Crystal record: VRuIr6 (P4/mmm)

This crystal was derived from TiRuIr6 (P4/mmm) by replacing Ti by V.

Our DFT code relaxed the cell in r2SCAN, with our DFT code's soft PAW datasets, plane waves to 500 eV, Gaussian smearing of 0.1 eV. A copy was also relaxed with the hybrid HSE06 (our DFT code) and PBEsol (our DFT code).

Computing times, on virtual CPUs of a shared AMD EPYC server
Method | k-points | One run
r2SCAN (our DFT code) | 8×8×11 | 79 s on 1 CPU
PBEsol (our DFT code) | 8×8×11 | 46 s on 1 CPU
SCAN (VASP) | 8×8×11 | not given
OFR2 (VASP) | 8×8×11 | not given
HSE06 (our DFT code) | 7×7×9 | 31 s on 8 CPUs
One run is the wall time to compute the 8-atom cell from scratch, at fixed geometry with those k-points, plus any analysis of its bands, orbitals and charges, which differs between methods.

The resistivity is only the part that phonons cause in a perfect, ordered crystal, by the Boltzmann equation with harmonic phonons and no thermal expansion. In tests, half of 74 compounds measured 1.1 to 2 times r2SCAN's value, or 1.2 to 2.1 times PBEsol's, in part from their defects. A quarter measured more, carbides often several times as much, and a few about a third less than was computed. Spin-orbit coupling is left out, and can matter with Ir: in tests with Ta, W, Re, Ir and Pt, leaving it out put the resistivity 4 to 36% low. The mean over directions is the inverse of the mean conductivity, and is near a polycrystal's value. HSE06 tends to make a metal's bands too wide and its moments too large, so a GGA is often nearer to measurement.

The crystal is tetragonal, P4/mmm (No. 123), with a = 5.401 Å, c = 3.821 Å. Its sites are V 1a (0, 0, 0); Ru 1c (1/2, 1/2, 0); Ir 2f (0, 1/2, 0), 4k (0.249, 0.249, 1/2).

Property | Method and value
Formation energy (eV/atom) | r2SCAN gives −0.248, HSE06 gives −0.269, PBEsol gives −0.230
Volume per atom (Å³) | r2SCAN gives 13.93, HSE06 gives 13.71, PBEsol gives 13.77
Resistivity from phonons at 300 K (mean over directions), in μΩ cm | r2SCAN gives 13.8, PBEsol gives 12.6
Bulk modulus (GPa) | PBEsol gives 365

It has no band gap in r2SCAN, and the states at the Fermi level are mainly Ir d and Ru d. It has none in HSE06 either.

At 0 K, r2SCAN finds no imaginary vibration in a supercell of 128 atoms.